Relaxed structures: Ge5Si

One point defect at a time was put into Ge5Si: Si vacancy (site 1 of 2); Si-on-Ge antisite (site 5 of 6); Ge vacancy (site 6 of 6). The perfect cell has 24 atoms. Its lattice was held, and the atoms relaxed.

Ge5Si (R3), relaxed in PBE (GPAW):
{"group": "R3", "cell": {"a": 6.969, "c": 19.916}, "sites": [["Ge", "3a", 0, 0, 0.0219], ["Ge", "3a", 0, 0, 0.357], ["Ge", "3a", 0, 0, 0.6873], ["Ge", "3a", 0, 0, 0.8124], ["Ge", "9b", 0, 0.3318, 0.3123], ["Ge", "9b", 0.0012, 0.3397, 0.8532], ["Si", "3a", 0, 0, 0.1451], ["Si", "3a", 0, 0, 0.4799]]}

A neutral Si vacancy (site 1 of 2) in Ge5Si (R3), 24-atom cell, relaxed in PBE (GPAW):
23
Lattice="3.4845 6.0353 0 6.969 0 0 0 -4.0235 -13.2775" pbc="T T T"
Ge 5.701 -2.007 -12.92
Ge 2.372 -0.095 -12.92
Ge 5.865 2.102 -12.92
Ge 5.756 -1.971 -10.383
Ge 2.314 -0.065 -10.383
Ge 5.868 2.036 -10.383
Si 6.969 0 -9.553
Ge 3.484 2.012 -9.59
Si 3.484 -2.012 -9.474
Ge 6.969 0 -7.064
Ge 3.484 2.012 -7.086
Ge 3.484 -2.012 -6.996
Ge 2.321 0.03 -6.131
Ge 5.782 1.995 -6.131
Ge 9.319 4.01 -6.131
Ge 2.398 0.23 -3.594
Ge 5.571 1.962 -3.594
Ge 9.453 3.843 -3.594
Si 6.969 0 -2.871
Ge 6.969 4.024 -2.907
Ge 3.484 2.012 -0.935
Ge 6.969 0 -0.433
Ge 6.969 4.024 -0.421

A neutral Si-on-Ge antisite (site 5 of 6) in Ge5Si (R3), 24-atom cell, relaxed in PBE (GPAW):
24
Lattice="3.4845 6.0353 0 6.969 0 0 0 -4.0235 -13.2775" pbc="T T T"
Ge 5.802 -2.018 -12.849
Ge 2.331 -0.001 -12.849
Ge 5.805 2.02 -12.849
Ge 5.803 -2.016 -10.339
Ge 2.329 -0.002 -10.339
Ge 5.806 2.018 -10.339
Si 6.969 0 -9.555
Si 3.484 -2.012 -9.53
Si 3.484 2.012 -9.544
Ge 3.484 -2.012 -7.076
Ge 6.969 0 -7.106
Ge 3.484 2.012 -7.098
Ge 2.318 0.007 -6.229
Ge 5.804 2.004 -6.229
Ge 9.3 4.025 -6.229
Ge 2.301 0.036 -3.721
Ge 5.787 1.975 -3.721
Ge 9.334 4.024 -3.721
Si 6.969 0 -2.902
Si 3.484 2.012 -2.906
Ge 6.969 4.024 -2.901
Ge 3.484 2.012 -0.453
Ge 6.969 0 -0.448
Ge 6.969 4.024 -0.401

A neutral Ge vacancy (site 6 of 6) in Ge5Si (R3), 24-atom cell, relaxed in PBE (GPAW):
23
Lattice="3.4845 6.0353 0 6.969 0 0 0 -4.0235 -13.2775" pbc="T T T"
Ge 5.776 -2.024 -12.822
Ge 2.349 -0.021 -12.822
Ge 5.813 2.045 -12.822
Ge 5.72 -1.984 -10.289
Ge 2.343 -0.09 -10.289
Ge 5.875 2.074 -10.289
Si 6.969 0 -9.539
Ge 3.484 2.012 -9.512
Si 3.484 -2.012 -9.233
Ge 6.969 0 -7.09
Ge 3.484 2.012 -7.02
Ge 2.475 -0.287 -6.329
Ge 5.98 2.287 -6.329
Ge 8.967 4.036 -6.329
Ge 2.313 0 -3.792
Ge 5.812 2.003 -3.792
Ge 9.297 4.032 -3.792
Si 6.969 0 -2.952
Si 3.484 2.012 -2.995
Ge 6.969 4.024 -2.859
Ge 6.969 0 -0.466
Ge 3.484 2.012 -0.524
Ge 6.969 4.024 -0.366
